Relaxed structures: InAl2As3

One point defect at a time was put into InAl2As3: Al vacancy (site 4 of 4); As vacancy (site 3 of 6). The perfect cell has 36 atoms. Its lattice was held, and the atoms relaxed.

InAl2As3 (P3m1), relaxed in r2SCAN (VASP):
{"group": "P3m1", "cell": {"a": 4.1, "c": 20.304}, "sites": [["Al", "1a", 0, 0, 0.4996], ["Al", "1b", "1/3", "2/3", 0.0001], ["Al", "1b", "1/3", "2/3", 0.3393], ["Al", "1b", "1/3", "2/3", 0.6604], ["As", "1a", 0, 0, 0.0381], ["As", "1a", 0, 0, 0.378], ["As", "1a", 0, 0, 0.6987], ["As", "1b", "1/3", "2/3", 0.2186], ["As", "1b", "1/3", "2/3", 0.5387], ["As", "1b", "1/3", "2/3", 0.8793], ["In", "1a", 0, 0, 0.1682], ["In", "1a", 0, 0, 0.8289]]}

A neutral Al vacancy (site 4 of 4) in InAl2As3 (P3m1), 36-atom cell, spin-polarized, relaxed in r2SCAN (VASP):
{"group": "P31m", "cell": {"a": 7.102, "c": 20.304}, "sites": [["Al", "1a", 0, 0, 0.6591], ["Al", "1a", 0, 0, 0.9941], ["Al", "2b", "1/3", "2/3", 0.001], ["Al", "2b", "1/3", "2/3", 0.3289], ["Al", "2b", "1/3", "2/3", 0.6573], ["Al", "3c", 0, 0.6689, 0.4973], ["As", "1a", 0, 0, 0.3243], ["As", "1a", 0, 0, 0.5365], ["As", "1a", 0, 0, 0.8734], ["As", "2b", "1/3", "2/3", 0.209], ["As", "2b", "1/3", "2/3", 0.5347], ["As", "2b", "1/3", "2/3", 0.8787], ["As", "3c", 0, 0.6654, 0.6958], ["As", "3c", 0, 0.6701, 0.3746], ["As", "3c", 0, 0.6717, 0.0363], ["In", "3c", 0, 0.6631, 0.827], ["In", "3c", 0, 0.7291, 0.1683]]}

A neutral Al vacancy (site 4 of 4) in InAl2As3 (P3m1), 36-atom cell, spin-polarized, relaxed in PBEsol (GPAW):
{"group": "P31m", "cell": {"a": 7.099, "c": 20.262}, "sites": [["Al", "1a", 0, 0, 0.6598], ["Al", "1a", 0, 0, 0.994], ["Al", "2b", "1/3", "2/3", 0.0022], ["Al", "2b", "1/3", "2/3", 0.3285], ["Al", "2b", "1/3", "2/3", 0.6573], ["Al", "3c", 0, 0.6696, 0.4966], ["As", "1a", 0, 0, 0.321], ["As", "1a", 0, 0, 0.5368], ["As", "1a", 0, 0, 0.8728], ["As", "2b", "1/3", "2/3", 0.2078], ["As", "2b", "1/3", "2/3", 0.5341], ["As", "2b", "1/3", "2/3", 0.8793], ["As", "3c", 0, 0.6649, 0.6964], ["As", "3c", 0, 0.672, 0.3734], ["As", "3c", 0, 0.6728, 0.0376], ["In", "3c", 0, 0.6622, 0.8273], ["In", "3c", 0, 0.7307, 0.1692]]}

A neutral As vacancy (site 3 of 6) in InAl2As3 (P3m1), 36-atom cell, spin-polarized, relaxed in r2SCAN (VASP):
{"group": "P31m", "cell": {"a": 7.102, "c": 20.304}, "sites": [["Al", "1a", 0, 0, 0.001], ["Al", "1a", 0, 0, 0.3393], ["Al", "1a", 0, 0, 0.6381], ["Al", "2b", "1/3", "2/3", 0.3453], ["Al", "2b", "1/3", "2/3", 0.6599], ["Al", "2b", "1/3", "2/3", 0.9976], ["Al", "3c", 0, 0.6808, 0.5064], ["As", "1a", 0, 0, 0.2184], ["As", "1a", 0, 0, 0.8798], ["As", "2b", "1/3", "2/3", 0.223], ["As", "2b", "1/3", "2/3", 0.5393], ["As", "2b", "1/3", "2/3", 0.8753], ["As", "3c", 0, 0.6645, 0.0381], ["As", "3c", 0, 0.6733, 0.3834], ["As", "3c", 0, 0.6762, 0.6933], ["In", "3c", 0, 0.6632, 0.1697], ["In", "3c", 0, 0.6723, 0.825]]}

A neutral As vacancy (site 3 of 6) in InAl2As3 (P3m1), 36-atom cell, spin-polarized, relaxed in PBEsol (GPAW) (doubtful):
{"group": "P31m", "cell": {"a": 7.099, "c": 20.262}, "sites": [["Al", "1a", 0, 0, 0.0018], ["Al", "1a", 0, 0, 0.3382], ["Al", "1a", 0, 0, 0.6338], ["Al", "2b", "1/3", "2/3", 0.347], ["Al", "2b", "1/3", "2/3", 0.6601], ["Al", "2b", "1/3", "2/3", 0.9969], ["Al", "3c", 0, 0.6874, 0.5083], ["As", "1a", 0, 0, 0.2168], ["As", "1a", 0, 0, 0.8798], ["As", "2b", "1/3", "2/3", 0.2238], ["As", "2b", "1/3", "2/3", 0.5392], ["As", "2b", "1/3", "2/3", 0.8737], ["As", "3c", 0, 0.6635, 0.0384], ["As", "3c", 0, 0.6753, 0.3845], ["As", "3c", 0, 0.6789, 0.6926], ["In", "3c", 0, 0.6614, 0.1699], ["In", "3c", 0, 0.674, 0.8242]]}
